Crystal record: Pt2NiCu3 (P-3m1)

The starting structure is that of PtCu (R-3m), with 1/3 of the Pt replaced by Ni in one ordered arrangement.

How was it computed?
Structure relaxed by PBE in a DFT program. Relaxed separately: the machine-learned potential PET-OMat-S.

Computing times, on virtual CPUs of a shared Intel Xeon (Granite Rapids) server
Method | k-points | One run
PBE | 15×15×3 | 50 s on 4 CPUs
PET-OMat-S | n/a | under 1 s on 1 CPU
One run is the wall time to compute the 6-atom cell from scratch, at fixed geometry with those k-points, plus any analysis of its bands, orbitals and charges, which differs between methods.

The density of states is a broadened average over interpolated bands, and can be 20% or more from the value at the Fermi level itself. Bulk Pt2NiCu3 was computed with parallel spins. At its relaxed geometry under PBE, the lower of two antiparallel starts ends within 15 meV per magnetic atom, so the true order is left open.

What does the calculation predict?
Property | PBE | PET-OMat-S
Formation energy (eV/atom) | −0.068 | −0.073
Spin moment per atom (μB) | 0.04 | n/a
Volume per atom (Å³) | 13.27 | 13.15
Bulk modulus (GPa) | 187 | 185
Density of states at E_F (states/eV per atom) | 0.65 | n/a
Shear modulus (GPa) | 74 | 74
Highest phonon at Γ (cm⁻¹) | 261 | 270

It has no band gap in PBE, and the states at the Fermi level are mainly Ni d and Pt d. The force field EAM disagrees on the shear modulus, giving 48 GPa. r2SCAN in a DFT program has no result, as it didn't converge within the allowed steps.

What is known of its stability?
At 0 K, PBE finds no imaginary vibration at the zone centre.

Where are the atoms?
The crystal is trigonal (P-3m1). Its primitive cell in fractional coordinates:
a, b, c = 2.685, 2.685, 12.754 Å; α, β, γ = 90°, 90°, 120°
Ni 0 0 0
Cu 0.6667 0.3333 0.8456
Cu 0.3333 0.6667 0.1544
Cu 0 0 0.5
Pt 0.6667 0.3333 0.3278
Pt 0.3333 0.6667 0.6722